Computed properties of In2Sb2Ga2Te9 (C2/m)

This crystal was built from Bi2Sb2Ga2Te9 (C2/m; itself made from Bi2Te3 by substitution) by replacing Bi by In.

rev-vdW-DF2: plane-wave DFT (VASP), gave the structure
r2SCAN+rVV10: meta-GGA DFT (VASP), at the rev-vdW-DF2 geometry

Computing times, on virtual CPUs of a shared AMD EPYC server
Method | k-points | One run
rev-vdW-DF2 (VASP) | 7×7×7 | 3.6 min on 16 CPUs
r2SCAN+rVV10 (VASP) | 7×7×7 | 6.6 min on 16 CPUs
One run is the wall time to compute the 15-atom cell from scratch, at fixed geometry with those k-points, plus any analysis of its bands, orbitals and charges, which differs between methods.

An atom moved by 0.9 Å as the cell relaxed, so its bonds may not be those that it was built with. The density of states is a broadened average over interpolated bands, and can be 20% or more from the value at the Fermi level itself.

data_In2Sb2Ga2Te9
_symmetry_space_group_name_H-M 'C2/m'
_symmetry_Int_Tables_number 12
_cell_length_a 21.336
_cell_length_b 4.25
_cell_length_c 14.354
_cell_angle_alpha 90
_cell_angle_beta 132.17
_cell_angle_gamma 90
loop_
_atom_site_label
_atom_site_fract_x
_atom_site_fract_y
_atom_site_fract_z
Ga1 0.3687 0 0.4753
Sb1 0.6998 0 0.1962
Te1 0.1142 0 0.6246
Te2 0.2068 0 0.3641
Te3 0.2046 0 0.0492
Te4 0.4913 0 0.2853
Te5 0 0.5 0
In1 0.0192 0 0.8635

Property | Method and value
Formation energy (eV/atom) | rev-vdW-DF2 gives −0.190
Volume per atom (Å³) | rev-vdW-DF2 gives 32.15
Density of states within 0.4 eV of E_F (states/eV per atom) | rev-vdW-DF2 gives 0.33, r2SCAN+rVV10 gives 0.29

It has no band gap in rev-vdW-DF2, and the states at the Fermi level are mainly Te p.